Relaxed structures: In2GaTe3

The amount of Sn in In2GaTe3 was varied, by putting it in place of one In atom in cells of 24 and 12 atoms. In each cell the atoms and the lattice relaxed.

In2GaTe3 (P-3m1), relaxed in optB88-vdW (SIESTA):
{"group": "P-3m1", "cell": {"a": 4.401, "c": 10.824}, "sites": [["Ga", "1a", 0, 0, 0], ["In", "2d", "1/3", "2/3", 0.3268], ["Te", "1b", 0, 0, 0.5], ["Te", "2d", "1/3", "2/3", 0.8353]]}

Sn substituting for In in In2GaTe3 (P-3m1), 12.5% Sn, relaxed in r2SCAN (VASP):
{"group": "P3m1", "cell": {"a": 8.71, "c": 10.558}, "sites": [["Ga", "1c", "2/3", "1/3", 0.0008], ["Ga", "3d", 0.1664, 0.3327, 0.0007], ["In", "1b", "1/3", "2/3", 0.3231], ["In", "3d", 0.0006, 0.5003, 0.6741], ["In", "3d", 0.3341, 0.167, 0.3261], ["Sn", "1a", 0, 0, 0.6752], ["Te", "1a", 0, 0, 0.1628], ["Te", "1b", "1/3", "2/3", 0.8371], ["Te", "1c", "2/3", "1/3", 0.5026], ["Te", "3d", 0.169, 0.338, 0.4972], ["Te", "3d", 0.3357, 0.1678, 0.8397], ["Te", "3d", 0.5002, 0.0003, 0.1617]]}

Sn substituting for In in In2GaTe3 (P-3m1), 12.5% Sn, relaxed in PBE (VASP):
{"group": "P3m1", "cell": {"a": 8.783, "c": 10.642}, "sites": [["Ga", "1c", "2/3", "1/3", 0.001], ["Ga", "3d", 0.1662, 0.3323, 0.0009], ["In", "1b", "1/3", "2/3", 0.3231], ["In", "3d", 0.0007, 0.5004, 0.674], ["In", "3d", 0.3344, 0.1672, 0.3261], ["Sn", "1a", 0, 0, 0.6744], ["Te", "1a", 0, 0, 0.1617], ["Te", "1b", "1/3", "2/3", 0.8382], ["Te", "1c", "2/3", "1/3", 0.5031], ["Te", "3d", 0.1687, 0.3373, 0.4978], ["Te", "3d", 0.3351, 0.1675, 0.8403], ["Te", "3d", 0.5002, 0.0003, 0.1604]]}

Sn substituting for In in In2GaTe3 (P-3m1), 12.5% Sn, relaxed in optB88-vdW (SIESTA):
{"group": "P3m1", "cell": {"a": 8.856, "c": 10.796}, "sites": [["Ga", "1c", "2/3", "1/3", 0.0024], ["Ga", "3d", 0.1664, 0.3328, 0.0004], ["In", "1b", "1/3", "2/3", 0.3241], ["In", "3d", 0.0003, 0.5002, 0.6726], ["In", "3d", 0.3334, 0.1667, 0.3272], ["Sn", "1a", 0, 0, 0.6742], ["Te", "1a", 0, 0, 0.1663], ["Te", "1b", "1/3", "2/3", 0.8322], ["Te", "1c", "2/3", "1/3", 0.5018], ["Te", "3d", 0.0001, 0.5, 0.1664], ["Te", "3d", 0.169, 0.3381, 0.4974], ["Te", "3d", 0.3371, 0.1685, 0.8357]]}

Sn substituting for In in In2GaTe3 (P-3m1), 25% Sn, relaxed in r2SCAN (VASP):
12
Lattice="4.3591 0 0 -2.1795 3.7751 0 0 0 21.2398" pbc="T T T"
Ga 0 0 0.032
Te 2.18 1.258 1.609
In 0 2.517 3.439
Te 0 0 5.18
Sn 2.18 1.258 7.17
Te 0 2.517 8.973
Ga 0 0 10.618
Te 2.18 1.258 12.46
In 0 2.517 14.091
Te 0 0 15.981
In 2.18 1.258 17.786
Te 0 2.517 19.48

Sn substituting for In in In2GaTe3 (P-3m1), 25% Sn, relaxed in PBE (VASP):
12
Lattice="4.3969 0 0 -2.1985 3.8078 0 0 0 21.3941" pbc="T T T"
Ga 0 0 0.031
Te 2.198 1.269 1.616
In 0 2.539 3.466
Te 0 0 5.24
Sn 2.198 1.269 7.213
Te 0 2.539 9.035
Ga 0 0 10.694
Te 2.198 1.269 12.539
In 0 2.539 14.193
Te 0 0 16.099
In 2.198 1.269 17.913
Te 0 2.539 19.629

Sn substituting for In in In2GaTe3 (P-3m1), 25% Sn, relaxed in optB88-vdW (SIESTA):
12
Lattice="4.4357 0 0 -2.2178 3.8414 0 0 0 21.6805" pbc="T T T"
Ga 0 0 0.015
Te 2.218 1.28 1.695
In 0 2.561 3.502
Te 0 0 5.27
Sn 2.218 1.28 7.299
Te 0 2.561 9.111
Ga 0 0 10.842
Te 2.218 1.28 12.76
In 0 2.561 14.409
Te 0 0 16.322
In 2.218 1.28 18.152
Te 0 2.561 19.867
